Relaxed structures: HfZrNi2Al2

In HfZrNi2Al2, every Ni atom was replaced by Fe, Pd or Au. Each began in the structure of HfZrNi2Al2, and the atoms and the lattice relaxed within its symmetry.

HfZrPd2Al2 (P-62m), held on the lattice of HfZrNi2Al2, relaxed in PBEsol (GPAW):
{"group": "P-62m", "cell": {"a": 6.831, "c": 6.877}, "sites": [["Al", "6i", 0, 0.2583, 0.2502], ["Hf", "3g", 0, 0.598, 0.5], ["Pd", "1a", 0, 0, 0], ["Pd", "1b", 0, 0, 0.5], ["Pd", "4h", "1/3", "2/3", 0.2564], ["Zr", "3f", 0, 0.5949, 0]]}
